Relaxed structures: TaMo7

Films of TaMo7 with (10-10) faces were cut to different thicknesses. Each has the bulk's composition, and bare surfaces. Indices refer to the conventional cell of the ordered crystal (R-3m). On the cubic axes of the simpler crystal in which Mo and Ta aren't told apart, (10-10) is of the type {211}. The in-plane lattice was held at the bulk's, and all atoms relaxed.

TaMo7 (R-3m), relaxed in PBEsol:
{"group": "R-3m", "cell": {"a": 4.449, "c": 21.796}, "sites": [["Mo", "3b", 0, 0, 0.5], ["Mo", "6c", 0, 0, 0.1263], ["Mo", "6c", 0, 0, 0.2497], ["Mo", "6c", 0, 0, 0.3764], ["Ta", "3a", 0, 0, 0]]}

The (10-10) surface of TaMo7 (R-3m), 3.9 Å film, relaxed in r2SCAN:
24
Lattice="4.4793 0 0 0 21.9365 0 0 0 15.5687" pbc="T T F"
Ta 2.24 14.541 6.529
Mo 2.24 6.239 6.635
Mo 2.24 11.805 6.641
Mo 2.24 0.879 6.742
Mo 2.24 3.539 6.703
Mo 2.24 9.014 6.737
Mo 2.24 17.291 6.657
Mo 2.24 20.068 6.757
Mo 0 12.821 7.715
Mo 0 4.496 7.765
Ta 0 7.312 7.784
Mo 0 10.128 7.804
Mo 0 15.56 7.764
Mo 0 18.28 7.784
Mo 0 21 7.805
Mo 0 1.803 7.854
Mo 2.24 5.61 8.831
Mo 2.24 13.745 8.827
Mo 2.24 16.493 8.812
Mo 2.24 2.819 8.928
Mo 2.24 8.385 8.934
Mo 2.24 11.086 8.866
Mo 2.24 19.27 8.911
Ta 2.24 0.083 9.04

The (10-10) surface of TaMo7 (R-3m), 3.9 Å film, relaxed in PBEsol:
24
Lattice="4.4492 0 0 0 21.7964 0 0 0 15.5687" pbc="T T F"
Ta 2.225 14.463 6.532
Mo 2.225 6.209 6.643
Mo 2.225 11.735 6.65
Mo 2.225 3.525 6.704
Mo 2.225 8.967 6.74
Mo 2.225 17.199 6.667
Mo 2.225 0.878 6.75
Mo 2.225 19.955 6.754
Mo 0 12.738 7.718
Mo 0 4.47 7.761
Ta 0 7.265 7.784
Mo 0 10.061 7.808
Mo 0 15.459 7.776
Mo 0 18.164 7.784
Mo 0 20.869 7.792
Mo 0 1.793 7.85
Mo 2.225 5.564 8.829
Mo 2.225 13.653 8.819
Mo 2.225 16.373 8.814
Mo 2.225 2.796 8.919
Mo 2.225 8.322 8.925
Mo 2.225 11.006 8.865
Mo 2.225 19.128 8.902
Ta 2.225 0.068 9.037

The (10-10) surface of TaMo7 (R-3m), 5.1 Å film, relaxed in r2SCAN:
32
Lattice="4.4793 0 0 0 21.9365 0 0 0 16.8531" pbc="T T F"
Mo 2.24 6.183 6.589
Ta 2.24 14.514 6.594
Mo 2.24 0.868 6.713
Mo 2.24 3.532 6.671
Mo 2.24 8.999 6.674
Mo 2.24 11.787 6.68
Mo 2.24 17.27 6.7
Mo 2.24 20.022 6.767
Ta 0 7.236 7.703
Mo 0 4.486 7.771
Mo 0 10.017 7.761
Mo 0 12.768 7.809
Mo 0 15.5 7.801
Mo 0 18.222 7.834
Mo 0 20.968 7.846
Mo 0 1.785 7.858
Mo 2.24 5.527 8.995
Mo 2.24 8.281 9.007
Mo 2.24 11.027 9.019
Mo 2.24 16.48 9.044
Mo 2.24 2.826 9.083
Mo 2.24 13.748 9.053
Mo 2.24 19.232 9.092
Ta 2.24 0.077 9.15
Mo 0 6.445 10.14
Mo 0 9.226 10.086
Mo 0 3.78 10.182
Mo 0 11.979 10.153
Mo 0 17.462 10.173
Mo 0 20.249 10.179
Mo 0 1.129 10.264
Ta 0 14.735 10.259

The (10-10) surface of TaMo7 (R-3m), 5.1 Å film, relaxed in PBEsol:
32
Lattice="4.4492 0 0 0 21.7964 0 0 0 16.8531" pbc="T T F"
Mo 2.225 6.136 6.6
Ta 2.225 14.412 6.602
Mo 2.225 0.866 6.723
Mo 2.225 3.508 6.681
Mo 2.225 8.938 6.687
Mo 2.225 11.702 6.7
Mo 2.225 17.155 6.712
Mo 2.225 19.899 6.777
Ta 0 7.193 7.7
Mo 0 4.464 7.769
Mo 0 9.953 7.761
Mo 0 12.685 7.811
Mo 0 15.402 7.8
Mo 0 18.114 7.826
Mo 0 20.844 7.838
Mo 0 1.78 7.851
Mo 2.225 5.485 9.002
Mo 2.225 8.218 9.015
Mo 2.225 10.948 9.027
Mo 2.225 16.376 9.042
Mo 2.225 2.801 9.084
Mo 2.225 13.66 9.053
Mo 2.225 19.108 9.092
Ta 2.225 0.072 9.154
Mo 0 6.4 10.13
Mo 0 9.162 10.077
Mo 0 11.907 10.142
Mo 0 3.757 10.172
Mo 0 17.36 10.153
Mo 0 20.124 10.166
Mo 0 1.129 10.253
Ta 0 14.65 10.251

The (10-10) surface of TaMo7 (R-3m), 6.4 Å film, relaxed in r2SCAN:
40
Lattice="4.4793 0 0 0 21.9365 0 0 0 18.1375" pbc="T T F"
Ta 2.24 14.525 6.55
Mo 2.24 0.949 6.641
Mo 2.24 6.289 6.623
Mo 2.24 11.823 6.645
Mo 2.24 17.339 6.632
Mo 2.24 3.619 6.684
Mo 2.24 9.067 6.682
Mo 2.24 20.086 6.662
Mo 0 20.955 7.745
Mo 0 1.789 7.805
Mo 0 4.5 7.824
Ta 0 7.273 7.752
Mo 0 10.051 7.788
Mo 0 12.772 7.795
Mo 0 15.513 7.774
Mo 0 18.234 7.769
Mo 2.24 16.437 9.027
Mo 2.24 19.169 9.037
Ta 2.24 0 9.069
Mo 2.24 2.768 9.1
Mo 2.24 5.499 9.11
Mo 2.24 8.225 9.061
Mo 2.24 10.968 9.069
Mo 2.24 13.712 9.076
Mo 0 9.165 10.343
Mo 0 11.886 10.349
Mo 0 17.437 10.314
Mo 0 20.147 10.333
Mo 0 0.981 10.393
Mo 0 3.702 10.369
Mo 0 6.423 10.363
Ta 0 14.663 10.385
Mo 2.24 1.85 11.476
Mo 2.24 4.597 11.505
Mo 2.24 10.113 11.492
Mo 2.24 12.869 11.456
Mo 2.24 15.647 11.515
Mo 2.24 18.318 11.453
Mo 2.24 20.987 11.496
Ta 2.24 7.411 11.588

The (10-10) surface of TaMo7 (R-3m), 6.4 Å film, relaxed in PBEsol:
40
Lattice="4.4492 0 0 0 21.7964 0 0 0 18.1375" pbc="T T F"
Mo 2.225 6.245 6.638
Ta 2.225 14.441 6.564
Mo 2.225 0.939 6.653
Mo 2.225 3.597 6.696
Mo 2.225 9.014 6.697
Mo 2.225 11.745 6.665
Mo 2.225 17.232 6.651
Mo 2.225 19.953 6.674
Mo 0 20.82 7.746
Mo 0 1.774 7.799
Mo 0 4.467 7.823
Ta 0 7.224 7.753
Mo 0 9.988 7.794
Mo 0 12.691 7.804
Mo 0 15.415 7.785
Mo 0 18.121 7.773
Mo 2.225 16.339 9.032
Mo 2.225 19.053 9.041
Ta 2.225 0 9.069
Mo 2.225 2.743 9.096
Mo 2.225 5.457 9.106
Mo 2.225 8.168 9.064
Mo 2.225 10.898 9.069
Mo 2.225 13.629 9.073
Mo 0 9.106 10.333
Mo 0 11.808 10.344
Mo 0 17.33 10.314
Mo 0 20.023 10.338
Mo 0 0.976 10.392
Mo 0 3.675 10.365
Mo 0 6.382 10.353
Ta 0 14.572 10.385
Mo 2.225 12.782 11.441
Mo 2.225 18.199 11.442
Mo 2.225 1.844 11.464
Mo 2.225 4.565 11.486
Mo 2.225 10.051 11.473
Mo 2.225 15.552 11.5
Mo 2.225 20.857 11.484
Ta 2.225 7.356 11.573
